Orthorhombic Fe3Pd from first principles

This crystal was built from Co3Ni (Pmmn) by replacing Ni by Pd, then replacing Co by Fe.

Structure relaxed by r2SCAN in our DFT code. Also run on that structure: PBEsol+SOC (VASP). Relaxed separately: the hybrid HSE06 (our DFT code) and PBEsol (our DFT code).

Computing times, on virtual CPUs of a shared AMD EPYC server
Method | k-points | One run
r2SCAN (our DFT code) | 10×8×9 | 2.5 min on 2 CPUs
PBEsol (our DFT code) | 10×8×9 | 2.9 min on 1 CPU
PBEsol+SOC (VASP) | 10×8×9 | not given
r2SCAN (our DFT code, second run) | 10×8×9 | 2.7 min on 6 CPUs
MS-PBEl (VASP) | 10×8×9 | not given
HSEsol (our DFT code) | 8×7×7 | 68 s on 16 CPUs
HSE06 (our DFT code) | 8×7×7 | 66 s on 16 CPUs
PBEsol+DMFT (w2dynamics) | 8×8×8 | not given
One run is the wall time to compute the 8-atom cell from scratch, at fixed geometry with those k-points, plus any analysis of its bands, orbitals and charges, which differs between methods. DMFT's k-points and times are for primitive cells, which can have fewer atoms, and one run covers its bands and all the iterations of its loop.

A machine-learned potential finds that this structure, once disturbed, distorts and gains at least 43 meV per atom. r2SCAN tends to overstate a metal's moments. HSE06 tends to make a metal's bands too wide and its moments too large, so a GGA is often nearer to measurement. The density of states is a broadened average over interpolated bands, and can be 20% or more from the value at the Fermi level itself. Bulk Fe3Pd was computed with parallel spins. At its relaxed geometry under PBEsol, the lower of two antiparallel starts ends within 15 meV per magnetic atom, so the true order is left open.

{"space_group": "Pmmn (No. 59, origin choice 1)", "abc_angstrom": [4.401, 5.072, 4.697], "angles": [90, 90, 90], "sites": [["Fe", "2a", 0, 0, 0.8556], ["Fe", "4e", 0, 0.2479, 0.3648], ["Pd", "2b", 0.5, 0, 0.1419]]}

Formation energy (eV/atom): r2SCAN gives 0.044, HSE06 gives −0.130, PBEsol gives 0.139
Spin moment per atom (μB): r2SCAN gives 2.32, HSE06 gives 2.41, PBEsol gives 2.05, PBEsol+SOC gives 2.14
Volume per atom (Å³): r2SCAN gives 13.11, HSE06 gives 13.62, PBEsol gives 12.36
Density of states at E_F (states/eV per atom): r2SCAN gives 0.65, HSE06 gives 0.42, PBEsol gives 1.06, PBEsol+SOC gives 1.09
Highest phonon at Γ (cm⁻¹): PBEsol gives 272

It has no band gap in r2SCAN, and the states at the Fermi level are mainly Fe d. It has none in HSEsol or HSE06 either. Dynamical mean-field theory (PBEsol+DMFT in w2dynamics; U = 6.6 eV and J = 0.82 eV on Fe d; U = 5.1 eV and J = 0.7 eV on Pd d) describes the paramagnet at 600 K. Such results depend on U and J. The paramagnet is a bad metal, in which d electrons of Fe scatter too strongly to form quasiparticles, so it has no mass enhancement. It has unscreened d moments of up to 2.6 μB.

At 0 K, r2SCAN finds a vibration that is very soft or unstable. In r2SCAN it is unstable against its elements.